Relaxed structures: Ni2GeO4

Hydrostatic pressure was applied to Ni2GeO4. The atoms and the lattice relaxed at each pressure.

Ni2GeO4 (Fd-3m), spin-polarized, relaxed in HSE06 (VASP):
{"group": "Fd-3m", "origin": 2, "cell": {"a": 8.228}, "sites": [["Ge", "8b", 0.125, 0.125, 0.625], ["Ni", "16c", 0, 0, 0], ["O", "32e", 0.0005, 0.0005, 0.7495]]}

Ni2GeO4 (Fd-3m), spin-polarized, relaxed in mBEEF (VASP):
{"group": "Fd-3m", "origin": 2, "cell": {"a": 8.238}, "sites": [["Ge", "8b", 0.125, 0.125, 0.625], ["Ni", "16c", 0, 0, 0], ["O", "32e", 0.0004, 0.0004, 0.7496]]}

Ni2GeO4 (Fd-3m), at 2.5 GPa, spin-polarized, relaxed in HSE06 (VASP):
{"group": "Fd-3m", "origin": 2, "cell": {"a": 8.196}, "sites": [["Ge", "8b", 0.125, 0.125, 0.625], ["Ni", "16c", 0, 0, 0], ["O", "32e", 0.0003, 0.0003, 0.7497]]}

Ni2GeO4 (Fd-3m), at 2.5 GPa, spin-polarized, relaxed in PBEsol (VASP):
{"group": "Fd-3m", "origin": 2, "cell": {"a": 8.167}, "sites": [["Ge", "8b", 0.125, 0.125, 0.625], ["Ni", "16c", 0, 0, 0], ["O", "32e", 0.0016, 0.0016, 0.2484]]}

Ni2GeO4 (Fd-3m), at 2.5 GPa, spin-polarized, relaxed in r2SCAN (VASP):
{"group": "Fd-3m", "origin": 2, "cell": {"a": 8.195}, "sites": [["Ge", "8b", 0.125, 0.125, 0.625], ["Ni", "16c", 0, 0, 0], ["O", "32e", 0.0004, 0.0004, 0.2496]]}

Ni2GeO4 (Fd-3m), at 2.5 GPa, spin-polarized, relaxed in WC (GPAW):
{"group": "Fd-3m", "origin": 2, "cell": {"a": 8.191}, "sites": [["Ge", "8b", 0.125, 0.125, 0.625], ["Ni", "16c", 0, 0, 0], ["O", "32e", 0.0021, 0.0021, 0.2479]]}

Ni2GeO4 (Fd-3m), at 5 GPa, spin-polarized, relaxed in HSE06 (VASP):
{"group": "Fd-3m", "origin": 2, "cell": {"a": 8.165}, "sites": [["Ge", "8b", 0.125, 0.125, 0.625], ["Ni", "16c", 0, 0, 0], ["O", "32e", 0.0002, 0.0002, 0.7498]]}

Ni2GeO4 (Fd-3m), at 5 GPa, spin-polarized, relaxed in PBEsol (VASP):
{"group": "Fd-3m", "origin": 2, "cell": {"a": 8.137}, "sites": [["Ge", "8b", 0.125, 0.125, 0.625], ["Ni", "16c", 0, 0, 0], ["O", "32e", 0.0017, 0.0017, 0.2483]]}

Ni2GeO4 (Fd-3m), at 5 GPa, spin-polarized, relaxed in r2SCAN (VASP):
{"group": "Fd-3m", "origin": 2, "cell": {"a": 8.165}, "sites": [["Ge", "8b", 0.125, 0.125, 0.625], ["Ni", "16c", 0, 0, 0], ["O", "32e", 0.0005, 0.0005, 0.2495]]}

Ni2GeO4 (Fd-3m), at 5 GPa, spin-polarized, relaxed in WC (GPAW):
{"group": "Fd-3m", "origin": 2, "cell": {"a": 8.161}, "sites": [["Ge", "8b", 0.125, 0.125, 0.625], ["Ni", "16c", 0, 0, 0], ["O", "32e", 0.0022, 0.0022, 0.2478]]}

Ni2GeO4 (Fd-3m), at 7.5 GPa, spin-polarized, relaxed in HSE06 (VASP):
{"group": "Fd-3m", "origin": 2, "cell": {"a": 8.136}, "sites": [["Ge", "8b", 0.125, 0.125, 0.625], ["Ni", "16c", 0, 0, 0], ["O", "32e", 0.0001, 0.0001, 0.7499]]}

Ni2GeO4 (Fd-3m), at 7.5 GPa, spin-polarized, relaxed in PBEsol (VASP):
{"group": "Fd-3m", "origin": 2, "cell": {"a": 8.108}, "sites": [["Ge", "8b", 0.125, 0.125, 0.625], ["Ni", "16c", 0, 0, 0], ["O", "32e", 0.0018, 0.0018, 0.2482]]}

Ni2GeO4 (Fd-3m), at 7.5 GPa, spin-polarized, relaxed in r2SCAN (VASP):
{"group": "Fd-3m", "origin": 2, "cell": {"a": 8.136}, "sites": [["Ge", "8b", 0.125, 0.125, 0.625], ["Ni", "16c", 0, 0, 0], ["O", "32e", 0.0006, 0.0006, 0.2494]]}

Ni2GeO4 (Fd-3m), at 7.5 GPa, spin-polarized, relaxed in WC (GPAW):
{"group": "Fd-3m", "origin": 2, "cell": {"a": 8.133}, "sites": [["Ge", "8b", 0.125, 0.125, 0.625], ["Ni", "16c", 0, 0, 0], ["O", "32e", 0.0023, 0.0023, 0.2477]]}

Ni2GeO4 (Fd-3m), at 7.5 GPa, spin-polarized, relaxed in mBEEF (VASP):
{"group": "Fd-3m", "origin": 2, "cell": {"a": 8.148}, "sites": [["Ge", "8b", 0.125, 0.125, 0.625], ["Ni", "16c", 0, 0, 0], ["O", "32e", 0, 0, 0.75]]}
